Relaxed structures: Cu2HgGeS2Se2

Films of Cu2HgGeS2Se2 with (110) faces were cut to different thicknesses. Each has the bulk's composition, and bare surfaces. Indices refer to the conventional cell of the ordered crystal (Fmm2). On the tetragonal axes of the simpler crystal in which S and Se aren't told apart, (110) is of the type {100}. The in-plane lattice was held at the bulk's, and all atoms relaxed.

Cu2HgGeS2Se2 (Fmm2), relaxed in r2SCAN+D3(BJ)-ATM:
{"group": "Fmm2", "cell": {"a": 7.932, "b": 7.976, "c": 10.744}, "sites": [["Cu", "8b", 0.25, 0.25, 0.0011], ["Ge", "4a", 0, 0, 0.7319], ["Hg", "4a", 0, 0, 0.2339], ["S", "8d", 0.2246, 0, 0.6017], ["Se", "8c", 0, 0.2291, 0.8737]]}

The (110) surface of Cu2HgGeS2Se2 (Fmm2), 5.6 Å film, relaxed in r2SCAN:
16
Lattice="5.6475 0 0 0 10.7935 0 0 0 18.3914" pbc="T T F"
S 4.386 2.623 5.839
Cu 0.247 1.535 6.827
Se 1.603 4.521 7.352
Ge 3.142 2.656 7.597
S 1.913 0.812 7.909
Hg 3.055 6.394 8.285
Se 4.45 8.508 8.57
Cu 0.197 4.454 9.234
Cu 2.661 9.851 9.157
Se 4.056 3.111 9.821
Hg 5.451 0.997 10.107
S 0.945 6.208 10.483
Ge 5.364 8.053 10.794
Se 1.255 9.918 11.04
Cu 2.611 6.932 11.564
S 4.119 8.02 12.553

The (110) surface of Cu2HgGeS2Se2 (Fmm2), 5.6 Å film, relaxed in PBEsol:
16
Lattice="5.5971 0 0 0 10.7545 0 0 0 18.3914" pbc="T T F"
S 4.431 2.756 5.951
Cu 0.225 1.576 7.006
Se 1.514 4.51 7.437
Ge 3.094 2.676 7.649
S 1.995 0.713 7.746
Hg 3.005 6.299 8.508
Se 4.457 8.418 8.507
Cu 2.729 9.819 9.098
Cu 0.103 4.442 9.293
Hg 5.425 0.922 9.884
Se 3.972 3.041 9.885
S 0.838 6.09 10.645
Ge 5.336 8.053 10.743
Se 1.318 9.888 10.954
Cu 2.607 6.953 11.385
S 3.999 8.133 12.44

The (110) surface of Cu2HgGeS2Se2 (Fmm2), 8.4 Å film, relaxed in r2SCAN:
24
Lattice="5.6475 0 0 0 10.7935 0 0 0 21.19" pbc="T T F"
S 4.301 1.566 6.523
Se 1.719 4.393 6.634
Hg 3.577 6.527 7.552
Ge 2.933 2.666 7.771
Cu 5.359 0.492 8.119
Cu 0.276 5.142 8.296
S 1.681 1.069 8.992
Se 4.317 9.384 9.08
S 1.326 6.794 9.341
Se 4.158 4.027 9.368
Hg 0.023 2.154 10.595
Cu 2.847 5.69 10.595
Ge 0.023 8.159 10.595
Cu 2.847 10.576 10.595
Se 1.535 4.027 11.822
S 4.367 6.794 11.849
Se 1.376 9.384 12.11
S 4.012 1.069 12.198
Cu 5.418 5.142 12.894
Cu 0.334 0.492 13.071
Ge 2.761 2.666 13.419
Hg 2.116 6.527 13.638
Se 3.974 4.393 14.556
S 1.392 1.566 14.667

The (110) surface of Cu2HgGeS2Se2 (Fmm2), 8.4 Å film, relaxed in PBEsol:
24
Lattice="5.5971 0 0 0 10.7545 0 0 0 21.19" pbc="T T F"
S 4.283 1.557 6.533
Se 1.792 4.482 6.702
Ge 2.93 2.663 7.801
Hg 3.575 6.537 7.763
Cu 5.298 0.482 8.139
Cu 0.285 5.113 8.338
S 1.669 1.02 8.988
Se 4.246 9.337 9.061
S 1.324 6.767 9.347
Se 4.157 3.986 9.424
Hg 0.023 2.053 10.595
Cu 2.821 5.644 10.595
Ge 0.023 8.151 10.595
Cu 2.821 10.566 10.595
Se 1.485 3.986 11.766
S 4.319 6.767 11.843
Se 1.396 9.337 12.129
S 3.973 1.02 12.202
Cu 5.358 5.113 12.852
Cu 0.345 0.482 13.051
Ge 2.713 2.663 13.389
Hg 2.067 6.537 13.427
Se 3.851 4.482 14.488
S 1.359 1.557 14.657

The (110) surface of Cu2HgGeS2Se2 (Fmm2), 11.2 Å film, relaxed in r2SCAN:
32
Lattice="5.6475 0 0 0 10.7935 0 0 0 23.9886" pbc="T T F"
Se 1.455 4.047 6.495
Hg 3.807 5.812 6.544
S 4.383 1.58 6.644
Ge 2.886 2.651 7.794
Cu 0.278 5.18 8.157
Cu 5.36 0.481 8.268
S 1.659 1.201 9.119
Se 4.28 9.364 9.093
Se 4.084 4.18 9.29
S 1.354 6.765 9.302
Ge 5.643 8.055 10.514
Cu 3.013 10.787 10.527
Hg 0.122 2.605 10.627
Cu 2.76 5.635 10.654
Se 1.335 9.599 11.819
S 4.406 6.653 11.876
S 4.122 1.256 12.113
Se 1.546 4.202 12.17
Cu 0.12 0.238 13.335
Hg 2.759 8.001 13.361
Ge 2.885 2.659 13.475
Cu 5.515 5.391 13.462
S 1.527 1.368 14.686
Se 4.444 9.576 14.699
Se 4.248 3.967 14.896
S 1.222 6.598 14.87
Cu 3.168 5.877 15.721
Cu 2.602 10.577 15.832
Ge 5.643 8.048 16.195
S 4.146 6.977 17.345
Hg 4.721 0.416 17.445
Se 1.426 9.444 17.493

The (110) surface of Cu2HgGeS2Se2 (Fmm2), 11.2 Å film, relaxed in PBEsol:
32
Lattice="5.5971 0 0 0 10.7545 0 0 0 23.9886" pbc="T T F"
Se 1.353 3.975 6.541
Hg 3.732 5.496 6.539
S 4.459 1.686 6.718
Ge 2.863 2.641 7.877
Cu 0.252 5.19 8.193
Cu 5.302 0.508 8.347
Se 4.22 9.346 9.089
S 1.653 1.172 9.181
Se 4.035 4.212 9.348
S 1.351 6.76 9.289
Ge 5.591 8.049 10.524
Cu 3.027 0.01 10.552
Hg 0.124 2.608 10.628
Cu 2.702 5.646 10.674
Se 1.349 9.598 11.823
S 4.339 6.637 11.882
S 4.113 1.259 12.107
Se 1.506 4.22 12.166
Cu 0.154 0.269 13.315
Cu 5.426 5.387 13.437
Hg 2.731 7.985 13.361
Ge 2.861 2.672 13.464
Se 4.417 9.589 14.641
S 1.504 1.383 14.699
S 1.202 6.55 14.808
Se 4.233 3.969 14.899
Cu 3.151 5.885 15.642
Cu 2.603 10.568 15.796
Ge 5.589 8.018 16.111
S 3.994 7.063 17.27
Hg 4.72 0.119 17.449
Se 1.502 9.353 17.448

The (110) surface of Cu2HgGeS2Se2 (Fmm2), 14.0 Å film, relaxed in r2SCAN:
40
Lattice="5.6475 0 0 0 10.7935 0 0 0 26.7873" pbc="T T F"
Hg 4.214 6.626 6.545
Se 0.808 3.469 6.594
S 4.781 1.774 6.741
Ge 2.816 2.61 7.904
Cu 0.19 5.076 8.197
Cu 5.455 0.405 8.334
Se 4.268 9.316 9.039
S 1.743 1.08 9.186
S 1.353 6.69 9.21
Se 3.942 4.195 9.295
Ge 0.01 7.99 10.43
Hg 0.014 2.579 10.6
Cu 3.05 10.664 10.592
Cu 2.714 5.699 10.707
S 4.423 6.659 11.84
Se 1.304 9.487 11.805
Se 1.529 4.115 12.137
S 4.144 1.128 12.153
Ge 2.858 2.553 13.394
Cu 0.034 5.557 13.394
Hg 2.858 8.069 13.394
Cu 0.034 10.791 13.394
S 1.572 1.128 14.634
Se 4.187 4.115 14.65
S 1.292 6.659 14.947
Se 4.412 9.487 14.982
Cu 3.002 5.699 16.08
Hg 0.054 2.579 16.187
Cu 2.666 10.664 16.195
Ge 0.058 7.99 16.357
Se 1.774 4.195 17.492
S 3.973 1.08 17.602
S 4.363 6.69 17.577
Se 1.448 9.316 17.748
Cu 0.261 0.405 18.453
Cu 5.526 5.076 18.59
Ge 2.9 2.61 18.884
S 0.935 1.774 20.047
Se 4.908 3.469 20.194
Hg 1.502 6.626 20.242

The (110) surface of Cu2HgGeS2Se2 (Fmm2), 14.0 Å film, relaxed in PBEsol:
40
Lattice="5.5971 0 0 0 10.7545 0 0 0 26.7873" pbc="T T F"
Se 0.755 3.464 6.654
S 4.732 1.775 6.795
Hg 4.131 6.643 6.771
Ge 2.769 2.611 7.96
Cu 0.176 5.055 8.269
Cu 5.368 0.419 8.401
Se 4.196 9.278 9.051
S 1.7 1.053 9.241
S 1.364 6.656 9.233
Se 3.91 4.179 9.379
Ge 0.01 7.967 10.455
Hg 0.02 2.537 10.602
Cu 3.039 10.635 10.615
Cu 2.676 5.683 10.751
Se 1.309 9.472 11.825
S 4.375 6.619 11.871
Se 1.493 4.107 12.133
S 4.126 1.105 12.156
Ge 2.832 2.546 13.394
Cu 0.034 5.525 13.394
Hg 2.832 8.02 13.394
Cu 0.034 10.741 13.394
S 1.539 1.105 14.632
Se 4.172 4.107 14.654
S 1.29 6.619 14.916
Se 4.356 9.472 14.962
Cu 2.989 5.683 16.036
Hg 0.048 2.537 16.185
Cu 2.626 10.635 16.173
Ge 0.058 7.967 16.332
Se 1.755 4.179 17.408
S 3.965 1.053 17.546
S 4.301 6.656 17.554
Se 1.469 9.278 17.736
Cu 0.297 0.419 18.387
Cu 5.489 5.055 18.518
Ge 2.895 2.611 18.827
S 0.932 1.775 19.992
Hg 1.534 6.643 20.016
Se 4.91 3.464 20.133

The (110) surface of Cu2HgGeS2Se2 (Fmm2), 14.0 Å film, relaxed in r2SCAN+D3(BJ)-ATM:
40
Lattice="5.625 0 0 0 10.742 0 0 0 26.7873" pbc="T T F"
Se 0.813 3.468 6.614
Hg 4.112 6.584 6.633
S 4.752 1.769 6.756
Ge 2.807 2.605 7.921
Cu 0.194 5.055 8.225
Cu 5.423 0.401 8.349
Se 4.239 9.262 9.048
S 1.737 1.065 9.192
S 1.358 6.671 9.219
Se 3.933 4.168 9.328
Ge 0.01 7.956 10.44
Hg 0.028 2.547 10.607
Cu 3.039 10.611 10.606
Cu 2.7 5.676 10.72
S 4.407 6.627 11.848
Se 1.297 9.448 11.812
Se 1.519 4.097 12.14
S 4.127 1.122 12.158
Cu 0.034 0 13.394
Ge 2.847 2.546 13.394
Cu 0.034 5.531 13.394
Hg 2.847 8.028 13.394
S 1.566 1.122 14.629
Se 4.174 4.097 14.647
S 1.286 6.627 14.94
Se 4.396 9.448 14.975
Cu 2.993 5.676 16.067
Hg 0.04 2.547 16.18
Cu 2.654 10.611 16.181
Ge 0.058 7.956 16.347
Se 1.76 4.168 17.459
S 3.957 1.065 17.596
S 4.335 6.671 17.569
Se 1.455 9.262 17.739
Cu 0.27 0.401 18.439
Cu 5.499 5.055 18.562
Ge 2.886 2.605 18.866
S 0.942 1.769 20.032
Se 4.881 3.468 20.173
Hg 1.581 6.584 20.155
